SrInMnO4 (Pnma)

The starting structure is that of BaTlVO4 (Pnma), with V replaced by Mn, Tl replaced by In, and Ba replaced by Sr.

Method
VASP relaxed the atoms and the lattice in PBE+U, with PBE PAW potentials (O, Mn_pv, Sr_sv, In_d), a 520 eV cutoff, Gaussian smearing of 0.05 eV, U = 3.9 eV on Mn d and 3×4×2 k-points along the computed cell's own vectors. r2SCAN was run once at that geometry, with no U, from the same starting spins. The spins are collinear and spin–orbit coupling is left out, so no moment has an orbital part. An atom's moment is the part within a sphere round it, so the atoms' moments needn't add up to the cell's. In a test, such moments on V to Ni lay typically 0.2 to 0.4 μB from measured ordered moments. In a test, a search of spin orders like the one below ended with antiparallel spins for three in four known antiferromagnets, and with parallel ones for seven in eight ferromagnets.

Computing times, on virtual CPUs of a shared Intel Xeon server
Method | k-points | Work | Runs | Total CPU time
PBE+U (VASP) | 3×4×2 | 1 cell of 28 atoms, relaxed | 7 | 8 h
r2SCAN (VASP) | 3×4×2 | 1 cell of 28 atoms, fixed geometry | 1 | 1.9 h
A total includes any relaxation, mostly from another method's geometry, and further runs for band edges, spin states, other properties or references, whose cells and meshes can differ.

The PBE+U formation energy is against the pure elements, each relaxed by the same method but with no U on Mn. It includes the fitted corrections of Wang et al. (2021) that the Materials Project uses: −0.687 eV for each O and −1.668 eV for each Mn. In a test on known compounds, such values lay typically 0.05 eV per atom from measured enthalpies, and over 0.18 in one case of ten. It doesn't show whether the crystal is stable against other compounds.

Results
Net spin moment of the 28-atom cell: PBE+U gives 0.00 μB, r2SCAN gives 0.00 μB
Formation energy: PBE+U gives −1.957 eV/atom
Volume: PBE+U gives 16.15 Å³ per atom

In PBE+U the state given has antiparallel spins that cancel, and a gap at the computed k-points. Its spins started with sizes of 5 μB on Mn. The crystal was first relaxed from a start with parallel spins, and two other patterns of signs were then tried at that geometry. The lower lay 1 meV per atom of Mn below the first state, so it was relaxed in its turn and is the one given. The first had parallel spins, with a net moment of 8.00 μB for this cell. So small a difference leaves the true order open. The relaxation kept the symmetry of the atoms and their starting spins. Any distortions of under 0.02 Å were then averaged out.

Structure
The crystal is orthorhombic (Pnma). Its 28-atom cell in POSCAR format:
SrInMnO4
1.0
7.633 0 0
0 5.8239 0
0 0 10.1745
O Mn Sr In
16 4 4 4
Direct
0.2829 0.75 0.0844
0.7171 0.25 0.9156
0.7829 0.75 0.4156
0.2171 0.25 0.5844
0.9855 0.75 0.9297
0.0145 0.25 0.0703
0.4855 0.75 0.5703
0.5145 0.25 0.4297
0.2781 0.0092 0.8557
0.7219 0.5092 0.1443
0.7781 0.4908 0.6443
0.2219 0.9908 0.3557
0.7219 0.9908 0.1443
0.2781 0.4908 0.8557
0.2219 0.5092 0.3557
0.7781 0.0092 0.6443
0.7121 0.75 0.577
0.2879 0.25 0.423
0.2121 0.75 0.923
0.7879 0.25 0.077
0.9972 0.75 0.2124
0.0028 0.25 0.7876
0.4972 0.75 0.2876
0.5028 0.25 0.7124
0.1829 0.75 0.559
0.8171 0.25 0.441
0.6829 0.75 0.941
0.3171 0.25 0.059

Spin moments in μB, in the same order of atoms:
PBE+U: 0.04 −0.04 −0.04 0.04 0.02 −0.02 −0.02 0.02 0.04 −0.04 −0.04 0.04 −0.04 0.04 0.04 −0.04 2.17 −2.17 −2.17 2.17 0.00 0.00 0.00 0.00 0.00 0.00 0.00 0.00
r2SCAN: −0.03 0.03 0.03 −0.03 −0.04 0.04 0.04 −0.04 −0.02 0.02 0.02 −0.02 0.02 −0.02 −0.02 0.02 1.83 −1.83 −1.83 1.83 0.00 0.00 0.00 0.00 −0.01 0.01 0.01 −0.01